Orthorhombic Ag3Cu2AuIn2 from first principles

This crystal was modelled from Ag3Cu3In2 (Pmm2; itself made from Ag3Sn by substitution) by replacing 33.3% of the Cu by Au in an ordered pattern.

VASP relaxed the cell in PBEsol, with PBE PAW potentials (Cu, Ag, In_d, Au), a 500 eV cutoff, Gaussian smearing of 0.1 eV. A copy was also relaxed with the machine-learned potential PET-OMat-S.

Computing times, on virtual CPUs of a shared server
Method | k-points | One run
PBEsol (VASP) | 12×4×7 | 6.2 min on 1 CPU
r2SCAN+rVV10 (VASP) | 12×4×7 | 8.6 min on 6 CPUs
PET-OMat-S | n/a | under 1 s on 1 CPU
One run is the wall time to compute the 8-atom cell from scratch, at fixed geometry with those k-points, plus any analysis of its bands, orbitals and charges, which differs between methods.

The density of states is a broadened average over interpolated bands, and can be 20% or more from the value at the Fermi level itself.

The crystal is orthorhombic (Pmm2). Its primitive cell in extended XYZ format, in Å:
8
Lattice="2.9781 0 0 0 8.8073 0 0 0 5.1686" pbc="T T T"
Au 0 4.404 5.082
Cu 1.489 2.268 4.34
Cu 1.489 6.539 4.34
Ag 1.489 4.404 2.632
Ag 0 2.246 1.702
Ag 0 6.561 1.702
In 0 0 5.14
In 1.489 0 2.627

Property | Method and value
Formation energy (eV/atom) | PBEsol gives 0.095, PET-OMat-S gives 0.093
Volume per atom (Å³) | PBEsol gives 16.95, PET-OMat-S gives 18.07
Bulk modulus (GPa) | PET-OMat-S gives 74
Density of states within 0.4 eV of E_F (states/eV per atom) | PBEsol gives 0.29

It has no band gap in PBEsol.

At 0 K, PET-OMat-S finds no imaginary vibration in a supercell of 64 atoms. In PBEsol it is unstable against its elements.